Relaxed structures: CaMo2O4

In CaMo2O4, every Ca atom was replaced by Mg, Sr or Ba. Each began in the structure of CaMo2O4, and the atoms and the lattice relaxed within its symmetry.

CaMo2O4 (I41/amd), spin-polarized, relaxed in PBEsol (VASP):
{"group": "I4_1/amd", "origin": 2, "cell": {"a": 6.789, "c": 6.928}, "sites": [["Ca", "4a", 0, 0.25, 0.875], ["Mo", "8d", 0, 0, 0.5], ["O", "16h", 0, 0.0696, 0.2021]]}

MgMo2O4 (Imma), spin-polarized, relaxed in PBEsol (VASP):
{"group": "Imma", "cell": {"a": 6.008, "b": 6.01, "c": 8.538}, "sites": [["Mg", "4e", 0, 0.25, 0.6251], ["Mo", "4a", 0, 0, 0], ["Mo", "4c", 0.25, 0.25, 0.25], ["O", "8h", 0, 0.0036, 0.2467], ["O", "8i", 0.2465, 0.25, 0.0033]]}

BaMo2O4 (Imma), spin-polarized, relaxed in PBEsol (VASP):
{"group": "Imma", "cell": {"a": 7.08, "b": 7.082, "c": 7.545}, "sites": [["Ba", "4e", 0, 0.25, 0.3748], ["Mo", "4a", 0, 0, 0], ["Mo", "4d", 0.25, 0.25, 0.75], ["O", "8h", 0, 0.0812, 0.7307], ["O", "8i", 0.1689, 0.25, 0.0192]]}

BaMo2O4 (Imma), spin-polarized, relaxed in SCAN+rVV10 (VASP):
{"group": "Imma", "cell": {"a": 7.067, "b": 7.071, "c": 7.972}, "sites": [["Ba", "4e", 0, 0.25, 0.3747], ["Mo", "4a", 0, 0, 0], ["Mo", "4d", 0.25, 0.25, 0.75], ["O", "8h", 0, 0.0746, 0.7408], ["O", "8i", 0.1754, 0.25, 0.0092]]}

BaMo2O4 (I41/amd), held on the lattice of CaMo2O4, spin-polarized, relaxed in PBEsol (VASP):
{"group": "I4_1/amd", "origin": 2, "cell": {"a": 6.79, "c": 6.928}, "sites": [["Ba", "4b", 0, 0.25, 0.375], ["Mo", "8c", 0, 0, 0], ["O", "16h", 0, 0.0829, 0.7159]]}
